Relaxed structures from a DFT study of La on Zr's site in HfZrO4 (Cmmm)

They can include metastable forms and reference structures, such as a clean host or a free molecule. Learned potentials proposed many of the starting structures, and made any amorphous part.

A periodic cell (Hf12LaO48Zr11, charge -1), relaxed in r2SCAN:
72
Lattice="6.855 -6.8707 0 -6.855 -6.8707 0 0 0 -9.7154" pbc="T T T"
O 1.33 -10.264 -9.71
O 2.111 -6.872 -9.705
O 1.328 -3.463 -9.709
O 0.021 -12.416 -8.095
Zr -0.018 -10.306 -8.095
O -3.448 -9.148 -8.101
O 3.445 -8.926 -8.095
O -0.07 -8.179 -8.095
La -3.276 -6.863 -8.098
Zr 3.483 -6.865 -8.096
O -0.075 -5.559 -8.098
O 3.433 -4.806 -8.096
O -3.465 -4.579 -8.097
Zr -0.019 -3.431 -8.096
O 0.014 -1.32 -8.097
O -1.353 -10.319 -6.471
O 1.33 -10.263 -6.481
Hf 3.414 -10.25 -6.472
Hf -6.836 -6.871 -6.462
Hf 0.045 -6.87 -6.452
O 2.11 -6.868 -6.489
O 4.785 -6.863 -6.457
O 1.331 -3.461 -6.484
Hf 3.415 -3.476 -6.474
O -1.355 -3.419 -6.47
O -4.832 -6.874 -6.303
O -1.957 -6.87 -6.199
Zr -0.006 -10.302 -4.854
O -3.442 -9.003 -4.866
Zr 3.427 -6.864 -4.852
O -3.444 -4.73 -4.87
Zr -0.004 -3.434 -4.855
O -0.04 -12.405 -4.846
O 3.422 -8.961 -4.825
O 0.082 -8.202 -4.837
Zr -3.441 -6.866 -4.814
O 0.083 -5.532 -4.843
O 3.42 -4.769 -4.832
O -0.045 -1.33 -4.843
Hf -3.436 -10.287 -3.24
O -1.352 -10.268 -3.237
O 1.34 -10.341 -3.239
O -4.812 -6.868 -3.235
O -2.048 -6.861 -3.239
Hf 0.012 -6.865 -3.239
O 2.095 -6.861 -3.238
O 4.769 -6.864 -3.238
Hf 6.835 -6.867 -3.237
Hf -3.435 -3.45 -3.239
O -1.351 -3.471 -3.239
O 1.339 -3.398 -3.238
O 3.422 -8.962 -1.653
Zr -3.44 -6.864 -1.659
O -0.042 -12.404 -1.631
Zr -0.004 -10.3 -1.623
O -3.446 -9.003 -1.613
O 0.084 -8.202 -1.643
Zr 3.426 -6.867 -1.627
O 0.082 -5.534 -1.635
O 3.42 -4.773 -1.648
O -3.443 -4.729 -1.607
Zr -0.006 -3.435 -1.622
O -0.043 -1.33 -1.63
O -1.956 -6.879 -0.279
O -4.835 -6.863 -0.173
O -1.354 -10.318 -0.006
Hf 3.413 -10.249 -0.006
Hf -6.84 -6.867 -0.015
Hf 0.044 -6.871 -0.025
O 4.784 -6.863 -0.02
Hf 3.414 -3.479 -0.007
O -1.355 -3.418 -0.007

A periodic cell (Hf12LaO48Zr11, charge +1), relaxed in r2SCAN:
72
Lattice="6.855 -6.8707 0 -6.855 -6.8707 0 0 0 -9.7154" pbc="T T T"
O -1.421 -10.26 -9.705
O 1.293 -10.212 -9.696
Hf 3.37 -10.152 -9.708
O 2.163 -6.798 -9.675
Hf -0.048 -0.08 -9.696
O -4.681 -7.386 -9.649
O -4.087 -8.528 -8.893
O 0.062 -12.44 -8.123
Zr -0.047 -10.322 -8.095
O 3.436 -8.843 -8.067
O -0.051 -8.183 -8.086
Zr 3.53 -6.782 -8.069
O -0.206 -5.609 -8.064
O 3.441 -4.598 -8.1
O -3.555 -4.516 -8.109
Zr -0.055 -3.464 -8.103
O -0.047 -1.357 -8.067
La -2.914 -6.64 -8.032
O -1.426 -10.252 -6.484
O 1.291 -10.252 -6.476
Hf 3.37 -10.213 -6.459
Hf -6.745 -6.883 -6.462
O 2.179 -6.793 -6.476
O 4.833 -6.798 -6.455
O 1.33 -3.45 -6.505
O -1.394 -3.45 -6.466
O -4.733 -6.9 -6.412
Hf 0.125 -6.913 -6.417
Hf 3.374 -3.604 -6.301
O -1.882 -6.967 -6.079
O 0.02 -12.419 -4.853
O -3.487 -9.027 -4.873
O -3.478 -4.745 -4.892
Zr -0.045 -3.449 -4.854
Zr -0.028 -10.315 -4.842
O 3.416 -8.979 -4.786
O 0.156 -8.226 -4.812
Zr -3.473 -6.877 -4.832
Zr 3.519 -6.938 -4.832
O 0.113 -5.541 -4.844
O 3.422 -4.802 -4.803
O -0.01 -1.328 -4.832
O 2.14 -6.843 -3.256
O 1.312 -10.37 -3.227
O -1.374 -10.311 -3.226
Hf -6.826 -6.869 -3.217
O -4.77 -6.873 -3.206
O -2.034 -6.876 -3.231
Hf 0.057 -6.871 -3.24
O 4.812 -6.817 -3.201
Hf -3.477 -3.517 -3.222
O -1.395 -3.52 -3.247
O 1.309 -3.416 -3.238
Hf 3.38 -3.394 -3.219
O -3.443 -8.983 -1.689
O 3.407 -8.954 -1.683
Zr -3.33 -6.865 -1.688
Zr -0.028 -10.309 -1.609
O 0.15 -8.218 -1.644
Zr 3.415 -6.877 -1.642
O 0.087 -5.562 -1.644
O 3.39 -4.749 -1.65
Zr -0.053 -3.476 -1.629
O -0.027 -1.35 -1.626
O 0.121 -12.448 -1.53
O -3.513 -4.757 -1.524
O -1.879 -6.911 -0.32
Hf 3.342 -3.472 -0.108
Hf 0.117 -6.898 -0.03
O 4.809 -6.847 -0.02
O 1.259 -3.62 -0.011
O -1.404 -3.409 -0.004

A periodic cell (Hf12LaO48Zr11, charge -1), relaxed in r2SCAN:
72
Lattice="6.855 -6.8707 0 -6.855 -6.8707 0 0 0 -9.7154" pbc="T T T"
O 0.04 -12.422 -8.099
Zr 0 -10.301 -8.099
O -3.42 -9.162 -8.098
O 3.423 -8.932 -8.099
O -0.038 -8.186 -8.099
La -3.426 -6.874 -8.1
Zr 3.43 -6.873 -8.098
O -0.041 -5.553 -8.099
O 3.429 -4.812 -8.099
O -3.413 -4.582 -8.099
Zr 0 -3.428 -8.098
O 0.045 -1.316 -8.098
O -1.339 -10.331 -6.478
O 1.343 -10.286 -6.48
Hf 3.431 -10.259 -6.473
Hf 0.017 -6.864 -6.457
O 2.092 -6.869 -6.475
O 4.766 -6.873 -6.476
Hf 6.843 -6.865 -6.457
O 1.345 -3.461 -6.48
Hf 3.43 -3.49 -6.473
O -1.339 -3.407 -6.477
O -4.864 -6.867 -6.256
O -1.988 -6.871 -6.255
Zr 0.005 -10.303 -4.855
O -3.427 -9.009 -4.871
Zr 3.43 -6.873 -4.855
O -3.424 -4.734 -4.869
Zr 0.006 -3.433 -4.856
O -0.062 -12.406 -4.845
O 3.428 -8.966 -4.832
O 0.064 -8.205 -4.846
Zr -3.425 -6.874 -4.817
O 0.063 -5.534 -4.845
O 3.431 -4.778 -4.83
O -0.057 -1.333 -4.846
Hf -3.424 -10.293 -3.241
O -1.344 -10.267 -3.242
O 1.349 -10.343 -3.241
O -4.808 -6.869 -3.241
O -2.044 -6.872 -3.241
Hf 0.02 -6.871 -3.24
O 2.092 -6.871 -3.242
O 4.767 -6.873 -3.242
Hf 6.839 -6.871 -3.239
Hf -3.425 -3.451 -3.24
O -1.343 -3.469 -3.243
O 1.349 -3.398 -3.242
O 3.429 -8.966 -1.652
Zr -3.426 -6.873 -1.664
O 3.431 -4.777 -1.653
O -0.062 -12.407 -1.638
Zr 0 -10.304 -1.626
O -3.427 -9.009 -1.612
O 0.066 -8.204 -1.639
Zr 3.428 -6.872 -1.628
O 0.065 -5.535 -1.64
O -3.425 -4.733 -1.613
Zr 0.001 -3.433 -1.627
O -0.058 -1.333 -1.637
O -4.865 -6.868 -0.227
O -1.985 -6.871 -0.229
O -1.34 -10.33 -0.005
O 1.344 -10.285 -0.003
Hf 3.427 -10.256 -0.009
Hf 0.016 -6.865 -0.021
O 2.094 -6.869 -0.007
O 4.766 -6.873 -0.006
Hf 6.843 -6.866 -0.02
O 1.344 -3.46 -0.002
Hf 3.428 -3.489 -0.008
O -1.338 -3.407 -0.005

A periodic cell (Hf24LaO96Zr23, charge -1), relaxed in r2SCAN:
144
Lattice="-13.71 0 0 -6.855 -6.8707 9.7154 -6.855 6.8707 9.7154" pbc="T T T"
O -4.739 0 0.013
La -10.143 0.002 1.622
Zr -3.377 0 1.619
O -15.773 0 3.246
O -4.739 0 3.226
Hf -13.676 -0.001 3.253
Hf -6.814 -0.001 3.267
O -11.678 -0.002 3.44
O -8.81 -0.001 3.53
Zr -13.708 -3.432 4.86
Zr -6.838 -3.433 4.858
O -17.128 -2.113 4.853
O -10.282 -2.135 4.864
O -13.738 -1.331 4.878
O -6.768 -1.334 4.882
Zr -17.122 0 4.86
Zr -10.287 0 4.916
O -13.737 1.331 4.877
O -6.768 1.334 4.881
O -17.128 2.112 4.852
O -10.282 2.136 4.862
Zr -13.709 3.432 4.859
Zr -6.838 3.432 4.858
O -15.047 -3.455 6.483
O -5.5 -3.454 6.481
Hf -17.13 -3.442 6.477
O -12.355 -3.418 6.473
Hf -10.275 -3.429 6.476
O -8.192 -3.416 6.47
O -15.781 0 6.478
Hf -13.707 0 6.483
O -11.633 0 6.543
O -8.908 0 6.537
Hf -6.838 0 6.484
O -4.757 0.001 6.479
Hf -17.13 3.442 6.477
O -12.355 3.417 6.473
Hf -10.275 3.428 6.476
O -8.192 3.416 6.47
O -15.047 3.455 6.484
O -5.5 3.453 6.48
O -13.624 -5.537 8.072
O -6.882 -5.541 8.076
O -10.273 -4.758 8.102
O -17.136 -4.735 8.092
Zr -13.693 -3.439 8.095
Zr -6.854 -3.439 8.094
O -17.128 -2.096 8.065
O -10.274 -2.117 8.11
O -13.708 -1.325 8.104
O -6.834 -1.324 8.101
Zr -17.129 0.001 8.088
Zr -10.266 0 8.119
O -13.708 1.325 8.105
O -6.834 1.324 8.102
O -17.128 2.096 8.066
O -10.274 2.117 8.11
Zr -13.692 3.438 8.095
Zr -6.853 3.439 8.094
O -17.138 4.736 8.09
O -10.274 4.758 8.101
O -13.622 5.537 8.07
O -6.882 5.54 8.076
O -19.216 -3.414 9.703
Hf -17.137 -3.39 9.708
O -15.05 -3.426 9.701
O -12.358 -3.449 9.732
Hf -10.274 -3.441 9.719
O -8.192 -3.442 9.724
Hf -20.544 0 9.716
O -18.472 0 9.709
O -15.779 0 9.707
Hf -13.708 0 9.716
O -11.624 0 9.73
O -8.919 0 9.73
O -19.216 3.415 9.703
Hf -17.137 3.393 9.707
O -15.05 3.427 9.701
O -12.358 3.448 9.732
Hf -10.274 3.441 9.719
O -8.192 3.442 9.723
O -20.51 -5.552 11.335
O -13.787 -5.563 11.334
O -10.265 -4.762 11.335
O -17.15 -4.584 11.334
Zr -20.543 -3.438 11.334
Zr -13.725 -3.438 11.334
O -17.125 -2.062 11.335
O -10.275 -2.114 11.335
O -20.544 -1.324 11.334
O -13.715 -1.327 11.334
Zr -17.124 0.001 11.334
Zr -10.272 0 11.334
O -20.544 1.324 11.334
O -13.716 1.326 11.334
O -17.125 2.065 11.335
O -10.274 2.114 11.334
Zr -20.544 3.437 11.334
Zr -13.725 3.437 11.334
O -17.147 4.586 11.334
O -10.264 4.762 11.335
O -20.512 5.551 11.334
O -13.784 5.562 11.334
O -21.902 -3.442 12.944
O -12.359 -3.449 12.937
O -22.629 0 12.938
O -11.623 0 12.938
O -21.902 3.442 12.945
O -12.358 3.448 12.937
O -19.216 -3.413 12.966
Hf -17.136 -3.391 12.961
O -15.05 -3.426 12.967
Hf -10.274 -3.441 12.95
Hf -20.544 0 12.952
O -18.472 0 12.96
O -15.779 0 12.962
Hf -13.708 0 12.953
O -19.217 3.416 12.965
Hf -17.137 3.393 12.962
O -15.05 3.426 12.967
Hf -10.274 3.441 12.95
O -17.128 -2.095 14.604
O -10.274 -2.117 14.559
O -20.544 -1.324 14.567
O -13.708 -1.325 14.564
Zr -17.129 0.001 14.581
Zr -10.266 0 14.551
O -20.543 1.324 14.567
O -13.708 1.325 14.564
O -17.128 2.096 14.603
O -10.274 2.117 14.559
O -22.618 0.001 16.131
O -11.634 0 16.125
Hf -20.547 0 16.185
O -18.467 0.001 16.19
O -15.781 0 16.192
Hf -13.708 0 16.185
Zr -23.997 0.001 17.75
Zr -17.123 0 17.809
O -22.522 -0.004 19.139
O -25.387 0 19.229
Hf -27.387 0 19.416
Hf -20.525 -0.001 19.402
O -15.773 0 19.423

A periodic cell (Hf24LaO96Zr23, charge +1), relaxed in r2SCAN:
144
Lattice="-13.71 0 0 -6.855 -6.8707 9.7154 -6.855 6.8707 9.7154" pbc="T T T"
O -4.688 0.006 0.033
Zr -3.313 -0.016 1.648
La -9.762 0.204 1.676
Hf -13.58 -0.014 3.245
O -4.684 -0.013 3.218
O -15.716 -0.004 3.255
O -11.566 -0.049 3.339
Hf -6.728 -0.021 3.298
O -8.734 -0.087 3.65
O -10.301 2.139 4.83
O -3.415 2.096 4.808
Zr -6.845 3.419 4.846
Zr -13.725 -3.422 4.861
Zr -6.841 -3.429 4.865
O -10.303 -2.153 4.907
O -17.12 -2.127 4.87
O -13.697 -1.323 4.885
O -6.7 -1.349 4.901
Zr -17.072 -0.015 4.866
Zr -10.307 0.005 4.933
O -13.666 1.322 4.86
O -6.742 1.325 4.883
Zr -13.712 3.428 4.856
Hf -17.152 3.439 6.389
O -8.218 3.398 6.44
Hf -17.137 -3.471 6.475
O -15.052 -3.472 6.49
O -5.502 -3.472 6.472
O -12.352 -3.413 6.481
O -8.191 -3.437 6.496
O -15.761 0.026 6.486
Hf -13.69 0.015 6.491
Hf -6.83 -0.01 6.491
O -4.733 0.022 6.476
O -15.058 3.442 6.46
O -12.369 3.416 6.482
Hf -10.297 3.398 6.485
O -5.521 3.442 6.463
Hf -10.278 -3.388 6.581
O -11.621 0.002 6.567
O -8.906 -0.02 6.553
O -17.125 -2.075 8.036
O -17.145 2.131 8.023
O -17.131 4.755 7.95
O -13.577 -5.532 8.066
O -17.192 -4.758 8.149
O -10.271 -4.764 8.123
Zr -6.83 -3.45 8.105
Zr -13.687 -3.435 8.098
O -13.707 -1.316 8.112
O -6.802 -1.339 8.111
Zr -17.126 0.01 8.079
Zr -10.246 0.021 8.13
O -13.709 1.344 8.113
O -6.866 1.301 8.094
O -10.277 2.12 8.119
Zr -6.899 3.403 8.073
Zr -13.728 3.455 8.088
O -10.277 4.759 8.088
O -13.572 5.548 8.052
O -6.854 5.523 8.072
O -6.696 -5.591 8.156
O -10.278 -2.105 8.159
O -19.272 3.278 9.649
Hf -17.2 3.422 9.552
O -12.362 -3.469 9.747
Hf -10.272 -3.455 9.749
O -8.186 -3.47 9.718
O -19.211 -3.35 9.709
O -15.061 -3.42 9.697
Hf -17.142 -3.296 9.708
Hf -20.534 -0.009 9.72
Hf -13.697 0.013 9.717
O -11.619 0.014 9.738
O -8.905 0.002 9.738
O -18.454 0.07 9.716
O -15.784 0.076 9.713
O -15.114 3.526 9.714
O -12.39 3.46 9.732
Hf -10.3 3.454 9.724
O -8.217 3.454 9.722
O -18.373 6.374 9.74
O -8.876 6.844 9.696
Hf -6.879 6.796 9.725
O -17.792 5.236 10.492
O -20.446 -5.58 11.298
O -10.243 -4.782 11.332
O -17.219 -4.52 11.318
Zr -20.54 -3.451 11.332
Zr -13.736 -3.427 11.332
O -10.27 -2.113 11.33
O -17.112 -1.961 11.342
O -20.527 -1.328 11.337
O -13.727 -1.317 11.338
Zr -10.26 0.009 11.324
Zr -17.117 0.119 11.326
O -20.548 1.313 11.343
O -13.727 1.344 11.337
O -10.281 2.119 11.331
O -17.134 2.328 11.33
Zr -20.552 3.409 11.316
Zr -13.75 3.444 11.328
O -10.263 4.758 11.342
O -20.563 5.521 11.345
O -13.783 5.577 11.335
O -13.88 -5.585 11.35
O -21.899 -3.455 12.935
O -12.366 -3.465 12.918
Hf -10.274 -3.45 12.927
O -22.615 0.005 12.934
O -11.621 0.013 12.927
O -21.903 3.418 12.947
O -12.381 3.446 12.933
O -19.22 -3.383 12.964
O -15.071 -3.427 12.957
Hf -17.156 -3.331 12.958
Hf -20.531 -0.006 12.952
Hf -13.695 0.011 12.953
O -18.439 0.09 12.965
O -15.775 0.094 12.951
Hf -10.281 3.435 12.952
O -19.19 3.473 12.953
O -15.115 3.526 12.956
Hf -17.161 3.289 13.17
O -10.28 -2.11 14.514
Zr -10.27 0.003 14.507
O -17.129 -2.087 14.618
O -20.519 -1.32 14.566
O -13.705 -1.319 14.563
Zr -17.079 -0.046 14.583
O -20.52 1.336 14.558
O -13.701 1.331 14.57
O -10.279 2.108 14.558
O -17.12 2.089 14.673
O -22.596 0.013 16.116
O -11.597 0.003 16.119
Hf -20.497 0.018 16.168
O -18.428 0.01 16.176
O -15.746 0.027 16.211
Hf -13.662 -0.006 16.192
Zr -23.888 -0.005 17.683
Zr -17.121 -0.008 17.798
O -22.445 -0.014 19.069
Hf -20.441 -0.005 19.385

A periodic cell (Hf12LaO48Zr11, charge +1), relaxed in HSE06:
72
Lattice="6.855 -6.8707 0 -6.855 -6.8707 0 0 0 -9.7154" pbc="T T T"
O -1.41 -10.26 -9.704
O 1.28 -10.214 -9.697
Hf 3.368 -10.156 -9.708
O 2.178 -6.801 -9.679
Hf -0.06 -0.077 -9.694
O -4.671 -7.381 -9.642
O -4.097 -8.507 -8.891
O 0.056 -12.434 -8.121
Zr -0.045 -10.323 -8.097
O 3.436 -8.837 -8.07
O -0.057 -8.189 -8.086
Zr 3.527 -6.789 -8.066
O -0.204 -5.603 -8.067
O 3.44 -4.606 -8.104
O -3.557 -4.519 -8.106
Zr -0.059 -3.464 -8.103
O -0.055 -1.363 -8.069
La -2.915 -6.645 -8.031
O -1.416 -10.252 -6.487
O 1.277 -10.255 -6.477
Hf 3.367 -10.21 -6.46
Hf -6.744 -6.885 -6.459
O 2.189 -6.793 -6.478
O 4.82 -6.797 -6.455
O -1.383 -3.451 -6.466
O 1.319 -3.447 -6.508
O -4.727 -6.902 -6.395
Hf 0.126 -6.912 -6.414
Hf 3.371 -3.604 -6.31
O -1.89 -6.968 -6.076
O 0.016 -12.412 -4.85
O -3.486 -9.025 -4.878
O -3.476 -4.749 -4.891
Zr -0.045 -3.449 -4.854
Zr -0.026 -10.314 -4.842
O 3.419 -8.97 -4.789
O 0.16 -8.234 -4.812
Zr -3.47 -6.879 -4.834
Zr 3.516 -6.936 -4.831
O 0.117 -5.531 -4.845
O 3.424 -4.805 -4.813
O -0.015 -1.335 -4.83
O 2.152 -6.843 -3.253
O 1.301 -10.372 -3.228
O -1.36 -10.311 -3.227
Hf -6.822 -6.869 -3.214
O -4.751 -6.873 -3.203
O -2.05 -6.876 -3.228
Hf 0.053 -6.87 -3.244
O 4.802 -6.82 -3.205
Hf -3.476 -3.515 -3.22
O -1.381 -3.518 -3.245
O 1.298 -3.415 -3.239
Hf 3.382 -3.397 -3.223
O -3.44 -8.981 -1.693
O 3.409 -8.945 -1.678
Zr -3.32 -6.873 -1.689
Zr -0.025 -10.31 -1.61
O 0.152 -8.226 -1.647
Zr 3.419 -6.874 -1.648
O 0.093 -5.556 -1.645
O 3.392 -4.752 -1.647
Zr -0.051 -3.478 -1.629
O -0.025 -1.357 -1.619
O 0.117 -12.443 -1.529
O -3.51 -4.771 -1.526
O -1.884 -6.913 -0.324
Hf 3.341 -3.467 -0.107
Hf 0.123 -6.9 -0.033
O 4.792 -6.845 -0.017
O 1.248 -3.612 -0.008
O -1.393 -3.411 -0.004

A periodic cell (Hf12LaO48Zr11, charge -1), relaxed in HSE06:
72
Lattice="6.855 -6.8707 0 -6.855 -6.8707 0 0 0 -9.7154" pbc="T T T"
O 1.317 -10.263 -9.712
O 2.122 -6.87 -9.708
O 1.317 -3.465 -9.71
O 0.02 -12.409 -8.096
Zr -0.017 -10.306 -8.097
O -3.452 -9.16 -8.096
O 3.443 -8.915 -8.096
O -0.071 -8.185 -8.096
La -3.288 -6.862 -8.092
Zr 3.48 -6.864 -8.097
O -0.074 -5.551 -8.097
O 3.434 -4.813 -8.095
O -3.462 -4.57 -8.096
Zr -0.018 -3.43 -8.098
O 0.015 -1.326 -8.097
O -1.341 -10.32 -6.471
O 1.316 -10.263 -6.482
Hf 3.413 -10.245 -6.47
Hf -6.837 -6.869 -6.46
O 2.122 -6.869 -6.485
O 4.771 -6.864 -6.459
O 1.316 -3.464 -6.483
Hf 3.413 -3.484 -6.47
O -1.341 -3.417 -6.471
Hf 0.045 -6.869 -6.449
O -4.832 -6.872 -6.295
O -1.962 -6.869 -6.197
Zr -0.003 -10.302 -4.853
O -3.442 -9.001 -4.864
O -3.444 -4.733 -4.868
Zr -0.005 -3.434 -4.852
O -0.044 -12.397 -4.846
O 3.423 -8.952 -4.827
O 0.084 -8.21 -4.837
Zr -3.44 -6.867 -4.829
Zr 3.43 -6.867 -4.848
O 0.086 -5.524 -4.84
O 3.421 -4.781 -4.83
O -0.048 -1.338 -4.844
Hf -3.437 -10.291 -3.239
O -1.34 -10.268 -3.239
O 1.329 -10.339 -3.239
O -4.792 -6.867 -3.241
O -2.07 -6.863 -3.239
Hf 0.006 -6.865 -3.239
O 2.105 -6.864 -3.239
O 4.762 -6.864 -3.239
Hf 6.84 -6.867 -3.239
O -1.34 -3.471 -3.238
Hf -3.436 -3.444 -3.24
O 1.328 -3.399 -3.239
O 3.423 -8.952 -1.651
Zr -3.442 -6.868 -1.651
O -0.044 -12.397 -1.633
Zr -0.005 -10.302 -1.625
O -3.443 -9.002 -1.612
O 0.085 -8.21 -1.641
Zr 3.429 -6.865 -1.63
O 0.084 -5.524 -1.636
O 3.422 -4.78 -1.647
O -3.442 -4.733 -1.609
Zr -0.004 -3.433 -1.624
O -0.046 -1.337 -1.633
O -1.962 -6.874 -0.281
O -4.828 -6.867 -0.182
O -1.34 -10.32 -0.007
Hf 3.413 -10.245 -0.007
Hf -6.835 -6.867 -0.018
Hf 0.046 -6.869 -0.028
O 4.773 -6.864 -0.018
Hf 3.414 -3.483 -0.008
O -1.342 -3.416 -0.007

A periodic cell (Hf12LaO48Zr11, net moment 1 μB), relaxed in HSE06:
72
Lattice="6.855 -6.8707 0 -6.855 -6.8707 0 0 0 -9.7154" pbc="T T T"
O 1.305 -10.242 -9.699
Hf 3.4 -10.241 -9.708
O 2.128 -6.867 -9.697
O 1.305 -3.491 -9.699
Hf 3.4 -3.492 -9.709
O 0.015 -12.41 -8.116
Zr -0.032 -10.298 -8.093
O -3.5 -9.125 -8.104
O 3.439 -8.923 -8.087
O -0.103 -8.172 -8.092
La -3.085 -6.866 -8.089
Zr 3.454 -6.867 -8.065
O -0.104 -5.562 -8.092
O 3.438 -4.811 -8.087
O -3.501 -4.608 -8.104
Zr -0.033 -3.436 -8.092
O 0.014 -1.324 -8.116
O -1.359 -10.309 -6.47
O 1.299 -10.264 -6.479
Hf 3.391 -10.264 -6.469
Hf -6.801 -6.867 -6.469
O 2.143 -6.867 -6.463
O 4.796 -6.867 -6.472
O 1.299 -3.469 -6.479
Hf 3.391 -3.469 -6.469
O -1.359 -3.426 -6.47
O -4.786 -6.867 -6.375
Hf 0.079 -6.867 -6.433
O -1.935 -6.867 -6.151
Zr -0.026 -10.302 -4.85
O -3.459 -8.995 -4.863
Zr -3.479 -6.867 -4.858
O -3.459 -4.739 -4.864
Zr -0.026 -3.432 -4.85
O -0.023 -12.407 -4.845
O 3.428 -8.96 -4.82
O 0.103 -8.213 -4.837
Zr 3.498 -6.867 -4.848
O 0.103 -5.521 -4.837
O 3.427 -4.774 -4.821
O -0.024 -1.328 -4.845
O -2.035 -6.867 -3.285
Hf 0.055 -6.867 -3.251
O 2.13 -6.867 -3.264
O -1.355 -10.256 -3.222
O 1.316 -10.347 -3.237
Hf 3.4 -10.317 -3.239
Hf -6.839 -6.867 -3.229
O -4.768 -6.867 -3.236
O 4.784 -6.867 -3.212
O -1.355 -3.479 -3.222
O 1.316 -3.388 -3.237
Hf 3.4 -3.417 -3.239
Zr -3.309 -6.867 -1.751
O -0.009 -12.406 -1.599
Zr -0.005 -10.29 -1.617
O -3.489 -8.963 -1.578
O 3.411 -8.958 -1.647
O 0.11 -8.206 -1.646
Zr 3.393 -6.867 -1.648
O 0.11 -5.529 -1.645
O -3.489 -4.771 -1.577
O 3.411 -4.776 -1.647
Zr -0.005 -3.444 -1.617
O -0.01 -1.329 -1.599
O -1.922 -6.868 -0.324
O -4.835 -6.867 -0.187
O -1.356 -10.313 -0.008
Hf 0.084 -6.867 -0.03
O 4.726 -6.867 -0.019
Hf 6.713 -6.867 -0.003
O -1.356 -3.421 -0.008

A periodic cell (Hf12LaO48Zr11, charge +1), relaxed in DD-RSH-CAM:
72
Lattice="6.855 -6.8707 0 -6.855 -6.8707 0 0 0 -9.7154" pbc="T T T"
O -1.403 -10.259 -9.702
O 1.28 -10.225 -9.698
Hf 3.377 -10.158 -9.711
O -4.663 -7.385 -9.658
O 2.175 -6.815 -9.684
Hf -0.066 -0.078 -9.695
O -4.098 -8.483 -8.924
O 0.056 -12.436 -8.121
Zr -0.046 -10.323 -8.095
O 3.435 -8.837 -8.072
O -0.059 -8.189 -8.082
Zr 3.511 -6.798 -8.067
O -0.188 -5.601 -8.069
O 3.432 -4.596 -8.106
O -3.535 -4.51 -8.104
Zr -0.052 -3.461 -8.1
O -0.049 -1.362 -8.07
La -2.937 -6.641 -8.036
O -1.406 -10.266 -6.485
O 1.279 -10.259 -6.476
Hf 3.376 -10.21 -6.457
Hf -6.759 -6.882 -6.458
O 2.184 -6.803 -6.474
O 4.8 -6.803 -6.458
O -1.369 -3.446 -6.465
O 1.322 -3.448 -6.502
O -4.742 -6.895 -6.376
Hf 0.114 -6.908 -6.413
Hf 3.38 -3.616 -6.306
O -1.903 -6.952 -6.09
O -3.475 -9.03 -4.874
O -3.469 -4.743 -4.887
Zr -0.039 -3.446 -4.851
O 0.004 -12.415 -4.847
Zr -0.02 -10.316 -4.84
O 3.42 -8.971 -4.793
O 0.149 -8.23 -4.813
Zr -3.475 -6.879 -4.838
Zr 3.513 -6.941 -4.827
O 0.113 -5.534 -4.838
O 3.425 -4.813 -4.808
O -0.02 -1.332 -4.832
O 1.301 -10.368 -3.225
O -1.351 -10.312 -3.229
Hf -6.822 -6.871 -3.214
O -4.748 -6.871 -3.207
O -2.05 -6.874 -3.229
Hf 0.059 -6.871 -3.24
O 2.157 -6.849 -3.245
O 4.793 -6.833 -3.205
Hf -3.47 -3.516 -3.221
O -1.37 -3.51 -3.245
O 1.3 -3.417 -3.238
Hf 3.39 -3.401 -3.225
O -3.424 -8.983 -1.702
O 3.409 -8.948 -1.673
Zr -3.314 -6.874 -1.694
Zr -0.025 -10.309 -1.609
O 0.134 -8.224 -1.644
Zr 3.421 -6.878 -1.645
O 0.093 -5.557 -1.643
O 3.393 -4.753 -1.64
Zr -0.046 -3.477 -1.628
O -0.028 -1.354 -1.619
O 0.089 -12.445 -1.538
O -3.498 -4.763 -1.534
O -1.892 -6.895 -0.316
Hf 3.342 -3.465 -0.113
Hf 0.117 -6.901 -0.029
O 4.787 -6.849 -0.008
O 1.25 -3.594 -0.013
O -1.381 -3.411 -0.001

A periodic cell (Hf12LaO48Zr11, charge -1), relaxed in DD-RSH-CAM:
72
Lattice="6.855 -6.8707 0 -6.855 -6.8707 0 0 0 -9.7154" pbc="T T T"
O 1.314 -10.266 -9.712
O 2.122 -6.869 -9.711
O 1.314 -3.464 -9.711
O 0.026 -12.411 -8.096
Zr -0.015 -10.306 -8.096
O -3.447 -9.165 -8.096
O 3.44 -8.914 -8.097
O -0.069 -8.184 -8.096
La -3.302 -6.864 -8.098
Zr 3.473 -6.865 -8.097
O -0.071 -5.551 -8.097
O 3.434 -4.817 -8.096
O -3.454 -4.566 -8.097
Zr -0.016 -3.429 -8.096
O 0.022 -1.323 -8.097
O -1.334 -10.321 -6.472
O 1.314 -10.266 -6.481
Hf 3.416 -10.242 -6.472
Hf -6.842 -6.868 -6.458
O 2.122 -6.869 -6.481
O 4.764 -6.866 -6.462
O 1.314 -3.463 -6.482
Hf 3.416 -3.489 -6.472
O -1.335 -3.415 -6.472
Hf 0.042 -6.869 -6.45
O -4.831 -6.87 -6.279
O -1.971 -6.868 -6.197
Zr -0.003 -10.301 -4.854
O -3.44 -9.006 -4.867
O -3.441 -4.728 -4.869
Zr -0.004 -3.434 -4.854
O -0.045 -12.399 -4.845
O 3.424 -8.954 -4.827
O 0.08 -8.207 -4.838
Zr -3.437 -6.867 -4.815
Zr 3.43 -6.866 -4.85
O 0.081 -5.527 -4.84
O 3.423 -4.78 -4.829
O -0.048 -1.335 -4.844
Hf -3.435 -10.289 -3.239
O -1.334 -10.27 -3.239
O 1.324 -10.336 -3.239
O -4.79 -6.868 -3.239
O -2.068 -6.865 -3.238
Hf 0.008 -6.866 -3.238
O 2.111 -6.865 -3.239
O 4.756 -6.865 -3.239
Hf 6.84 -6.867 -3.239
O -1.334 -3.467 -3.239
Hf -3.435 -3.445 -3.238
O 1.324 -3.4 -3.239
O 3.423 -8.953 -1.65
Zr -3.438 -6.867 -1.661
O -0.046 -12.399 -1.633
Zr -0.004 -10.301 -1.624
O -3.441 -9.007 -1.61
O 0.081 -8.207 -1.64
Zr 3.43 -6.865 -1.629
O 0.081 -5.527 -1.637
O 3.422 -4.779 -1.647
O -3.44 -4.728 -1.608
Zr -0.004 -3.434 -1.623
O -0.047 -1.335 -1.634
O -1.97 -6.871 -0.28
O -4.831 -6.868 -0.198
O -1.334 -10.321 -0.006
Hf 3.416 -10.242 -0.006
Hf -6.842 -6.867 -0.02
Hf 0.042 -6.868 -0.027
O 4.764 -6.864 -0.015
Hf 3.417 -3.487 -0.005
O -1.334 -3.414 -0.005
